Relaxed structures: YScV2Si4S4

Biaxial strain was applied to YScV2Si4S4 in the (001) plane. Positive strain is tensile. The atoms and the rest of the lattice relaxed, so that the only stress is the imposed one.

YScV2Si4S4 (I4mm), relaxed in r2SCAN (VASP):
{"group": "I4mm", "cell": {"a": 4.929, "c": 15.893}, "sites": [["S", "2a", 0, 0, 0.1799], ["S", "2a", 0, 0, 0.6822], ["S", "4b", 0, 0.5, 0.3007], ["Sc", "2a", 0, 0, 0.8606], ["Si", "8c", 0.2487, 0.2487, 0.0114], ["V", "4b", 0, 0.5, 0.1349], ["Y", "2a", 0, 0, 0.3607]]}

YScV2Si4S4 (I4mm), +0.8% biaxial strain in the (001) plane, relaxed in r2SCAN (VASP):
{"group": "I4mm", "cell": {"a": 4.968, "c": 15.813}, "sites": [["S", "2a", 0, 0, 0.1796], ["S", "2a", 0, 0, 0.6822], ["S", "4b", 0, 0.5, 0.3009], ["Sc", "2a", 0, 0, 0.8602], ["Si", "8c", 0.2486, 0.2486, 0.0115], ["V", "4b", 0, 0.5, 0.1351], ["Y", "2a", 0, 0, 0.36]]}

YScV2Si4S4 (I4mm), +0.8% biaxial strain in the (001) plane, relaxed in PBEsol (VASP):
{"group": "I4mm", "cell": {"a": 4.925, "c": 15.577}, "sites": [["S", "2a", 0, 0, 0.1801], ["S", "2a", 0, 0, 0.6832], ["S", "4b", 0, 0.5, 0.2995], ["Sc", "2a", 0, 0, 0.8602], ["Si", "8c", 0.2487, 0.2487, 0.0113], ["V", "4b", 0, 0.5, 0.1362], ["Y", "2a", 0, 0, 0.3599]]}

YScV2Si4S4 (I4mm), +1.6% biaxial strain in the (001) plane, relaxed in r2SCAN (VASP):
{"group": "I4mm", "cell": {"a": 5.007, "c": 15.733}, "sites": [["S", "2a", 0, 0, 0.1793], ["S", "2a", 0, 0, 0.6822], ["S", "4b", 0, 0.5, 0.3012], ["Sc", "2a", 0, 0, 0.8598], ["Si", "8c", 0.2485, 0.2485, 0.0116], ["V", "4b", 0, 0.5, 0.1353], ["Y", "2a", 0, 0, 0.3594]]}

YScV2Si4S4 (I4mm), +1.6% biaxial strain in the (001) plane, relaxed in PBEsol (VASP):
{"group": "I4mm", "cell": {"a": 4.964, "c": 15.51}, "sites": [["S", "2a", 0, 0, 0.1797], ["S", "2a", 0, 0, 0.6831], ["S", "4b", 0, 0.5, 0.2999], ["Sc", "2a", 0, 0, 0.86], ["Si", "8c", 0.2487, 0.2487, 0.0113], ["V", "4b", 0, 0.5, 0.1364], ["Y", "2a", 0, 0, 0.3594]]}

YScV2Si4S4 (I4mm), +2.4% biaxial strain in the (001) plane, relaxed in r2SCAN (VASP):
{"group": "I4mm", "cell": {"a": 5.046, "c": 15.664}, "sites": [["S", "2a", 0, 0, 0.179], ["S", "2a", 0, 0, 0.6822], ["S", "4b", 0, 0.5, 0.3014], ["Sc", "2a", 0, 0, 0.8596], ["Si", "8c", 0.2485, 0.2485, 0.0117], ["V", "4b", 0, 0.5, 0.1354], ["Y", "2a", 0, 0, 0.3589]]}

YScV2Si4S4 (I4mm), +2.4% biaxial strain in the (001) plane, relaxed in PBEsol (VASP):
{"group": "I4mm", "cell": {"a": 5.003, "c": 15.446}, "sites": [["S", "2a", 0, 0, 0.1792], ["S", "2a", 0, 0, 0.683], ["S", "4b", 0, 0.5, 0.3003], ["Sc", "2a", 0, 0, 0.8598], ["Si", "8c", 0.2486, 0.2486, 0.0114], ["V", "4b", 0, 0.5, 0.1365], ["Y", "2a", 0, 0, 0.3589]]}

YScV2Si4S4 (I4mm), +2.4% biaxial strain in the (001) plane, other dimensions held, relaxed in r2SCAN (VASP):
{"group": "I4mm", "cell": {"a": 5.046, "c": 15.895}, "sites": [["S", "2a", 0, 0, 0.1791], ["S", "2a", 0, 0, 0.6819], ["S", "4b", 0, 0.5, 0.3015], ["Sc", "2a", 0, 0, 0.8595], ["Si", "8c", 0.2485, 0.2485, 0.0118], ["V", "4b", 0, 0.5, 0.1349], ["Y", "2a", 0, 0, 0.3592]]}

YScV2Si4S4 (I4mm), +2.4% biaxial strain in the (001) plane, other dimensions held, relaxed in PBEsol (VASP):
{"group": "I4mm", "cell": {"a": 5.003, "c": 15.647}, "sites": [["S", "2a", 0, 0, 0.1795], ["S", "2a", 0, 0, 0.6828], ["S", "4b", 0, 0.5, 0.3], ["Sc", "2a", 0, 0, 0.8597], ["Si", "8c", 0.2487, 0.2487, 0.0116], ["V", "4b", 0, 0.5, 0.1362], ["Y", "2a", 0, 0, 0.3592]]}
